Relaxed structures: YWN3

In YWN3, every Y atom was replaced by Sc, La or Lu. Each began in the structure of YWN3, and the atoms and the lattice relaxed within its symmetry.

YWN3 (C2/m), relaxed in PBEsol (VASP):
{"group": "C2/m", "cell": {"a": 13.533, "b": 3.558, "c": 5.885, "beta": 93.12}, "sites": [["N", "4i", 0.0351, 0, 0.7145], ["N", "4i", 0.1064, 0.5, 0.1215], ["N", "4i", 0.1878, 0.5, 0.645], ["W", "4i", 0.0769, 0.5, 0.8156], ["Y", "4i", 0.142, 0, 0.3848]]}

YWN3 (C2/m), relaxed in r2SCAN (VASP):
{"group": "C2/m", "cell": {"a": 13.769, "b": 3.544, "c": 5.934, "beta": 93.23}, "sites": [["N", "4i", 0.0348, 0, 0.7193], ["N", "4i", 0.1148, 0.5, 0.1145], ["N", "4i", 0.1879, 0.5, 0.6415], ["W", "4i", 0.0815, 0.5, 0.8148], ["Y", "4i", 0.1424, 0, 0.3764]]}

ScWN3 (C2/m), relaxed in PBEsol (VASP):
{"group": "C2/m", "cell": {"a": 12.941, "b": 3.446, "c": 5.718, "beta": 95.63}, "sites": [["N", "4i", 0.0335, 0, 0.7108], ["N", "4i", 0.1113, 0.5, 0.1424], ["N", "4i", 0.1957, 0.5, 0.651], ["Sc", "4i", 0.1431, 0, 0.4001], ["W", "4i", 0.0817, 0.5, 0.8235]]}

ScWN3 (C2/m), relaxed in r2SCAN (VASP):
{"group": "C2/m", "cell": {"a": 13.232, "b": 3.42, "c": 5.766, "beta": 95.64}, "sites": [["N", "4i", 0.0311, 0, 0.7175], ["N", "4i", 0.1204, 0.5, 0.1327], ["N", "4i", 0.1934, 0.5, 0.6425], ["Sc", "4i", 0.1451, 0, 0.3866], ["W", "4i", 0.085, 0.5, 0.8204]]}

LaWN3 (C2/m), relaxed in PBEsol (VASP):
{"group": "C2/m", "cell": {"a": 14.043, "b": 3.672, "c": 6.076, "beta": 91.18}, "sites": [["La", "4i", 0.1437, 0, 0.6355], ["N", "4i", 0.036, 0, 0.288], ["N", "4i", 0.097, 0.5, 0.9023], ["N", "4i", 0.1797, 0.5, 0.3699], ["W", "4i", 0.0696, 0.5, 0.1948]]}

LaWN3 (C2/m), relaxed in r2SCAN (VASP):
{"group": "C2/m", "cell": {"a": 14.236, "b": 3.667, "c": 6.136, "beta": 90.99}, "sites": [["La", "4i", 0.1436, 0, 0.6393], ["N", "4i", 0.0362, 0, 0.2845], ["N", "4i", 0.1021, 0.5, 0.9072], ["N", "4i", 0.1804, 0.5, 0.3672], ["W", "4i", 0.0733, 0.5, 0.1943]]}

LuWN3 (C2/m), relaxed in PBEsol (VASP):
{"group": "C2/m", "cell": {"a": 13.37, "b": 3.51, "c": 5.822, "beta": 94.36}, "sites": [["Lu", "4i", 0.1421, 0, 0.3894], ["N", "4i", 0.0342, 0, 0.7149], ["N", "4i", 0.1102, 0.5, 0.1298], ["N", "4i", 0.1913, 0.5, 0.6496], ["W", "4i", 0.0798, 0.5, 0.8191]]}

LuWN3 (C2/m), relaxed in r2SCAN (VASP):
{"group": "C2/m", "cell": {"a": 13.592, "b": 3.496, "c": 5.869, "beta": 94.41}, "sites": [["Lu", "4i", 0.1427, 0, 0.3806], ["N", "4i", 0.0336, 0, 0.7196], ["N", "4i", 0.118, 0.5, 0.1221], ["N", "4i", 0.1904, 0.5, 0.6437], ["W", "4i", 0.0836, 0.5, 0.8175]]}

ScWN3 (C2/m), held on the lattice of YWN3, relaxed in HSE06 (VASP):
{"group": "C2/m", "cell": {"a": 13.702, "b": 3.54, "c": 5.901, "beta": 92.92}, "sites": [["N", "4i", 0.0375, 0, 0.7181], ["N", "4i", 0.1163, 0.5, 0.1169], ["N", "4i", 0.1913, 0.5, 0.6312], ["Sc", "4i", 0.1478, 0, 0.3902], ["W", "4i", 0.0846, 0.5, 0.8154]]}

ScWN3 (C2/m), held on the lattice of YWN3, relaxed in PBEsol (VASP):
{"group": "C2/m", "cell": {"a": 13.532, "b": 3.558, "c": 5.885, "beta": 93.11}, "sites": [["N", "4i", 0.036, 0, 0.7117], ["N", "4i", 0.1081, 0.5, 0.1233], ["N", "4i", 0.1905, 0.5, 0.6338], ["Sc", "4i", 0.1461, 0, 0.4013], ["W", "4i", 0.0795, 0.5, 0.8156]]}

ScWN3 (C2/m), held on the lattice of YWN3, relaxed in r2SCAN (VASP):
{"group": "C2/m", "cell": {"a": 13.766, "b": 3.545, "c": 5.933, "beta": 93.22}, "sites": [["N", "4i", 0.0366, 0, 0.7213], ["N", "4i", 0.1198, 0.5, 0.1171], ["N", "4i", 0.1915, 0.5, 0.6297], ["Sc", "4i", 0.1488, 0, 0.3843], ["W", "4i", 0.0859, 0.5, 0.8153]]}
